Crystal record: Ga3Al2N2Sb2P (Cm)

This crystal was modelled from Ga3Al2N2As3 (Cm; itself made from GaAs by substitution) by replacing As by P, then replacing 66.7% of the P by Sb in an ordered pattern.

Method
Structure relaxed by r2SCAN in the program VASP. Relaxed separately: PBEsol (VASP) and the machine-learned potential PET-OMat-S.

Computing times, on virtual CPUs of a shared Intel Xeon server
Method | k-points | One run
r2SCAN (VASP) | 8×6×8 | 3 min on 6 CPUs
PBEsol (VASP) | 8×6×8 | 4.5 min on 2 CPUs
HSE06 (VASP) | 8×6×8 | 2.5 h on 16 CPUs
PET-OMat-S | n/a | under 1 s on 1 CPU
One run is the wall time to compute the 10-atom cell from scratch, at fixed geometry with those k-points, plus any analysis of its bands, orbitals and charges, which differs between methods. HSE06 (VASP) takes its exact exchange from every second k-point along each axis.

The formation energy's elemental references include orthorhombic P. The density of states is a broadened average over interpolated bands, and can be 20% or more from the value at the Fermi level itself.

Structure
The crystal is monoclinic (Cm). Its primitive cell in POSCAR format:
Ga3Al2N2Sb2P
1.0
0 3.671 0
-1.4654 0 5.2015
8.2988 -1.8355 5.1654
N Al Ga Sb P
2 2 3 2 1
Direct
0.7062 0.0394 0.4123
0.8966 0.851 0.7932
0.4082 0.6766 0.8163
0.6188 0.2968 0.2376
0.974 0.0293 0.9481
0.7996 0.1183 0.5991
0.1998 0.8636 0.3995
0.0947 0.6576 0.1894
0.305 0.4498 0.6099
0.4972 0.2676 0.9945

Stability
At 0 K, PET-OMat-S finds it unstable, with imaginary vibration in a supercell of 80 atoms (down to 72i cm⁻¹). Its r2SCAN energy of mixing from Ga3Al2N2P3 and Ga3Al2N2Sb3 in the Cm structure is +45 meV/atom.

Properties
Property | Method and value
Formation energy (eV/atom) | r2SCAN gives −0.275, PBEsol gives −0.221, PET-OMat-S gives −0.201
Volume per atom (Å³) | r2SCAN gives 18.63, PBEsol gives 18.39, PET-OMat-S gives 19.06
Bulk modulus (GPa) | PET-OMat-S gives 80
Density of states within 0.4 eV of E_F (states/eV per atom) | r2SCAN gives 0.14, PBEsol gives 0.20

It has no band gap in r2SCAN. It has none in HSE06 either.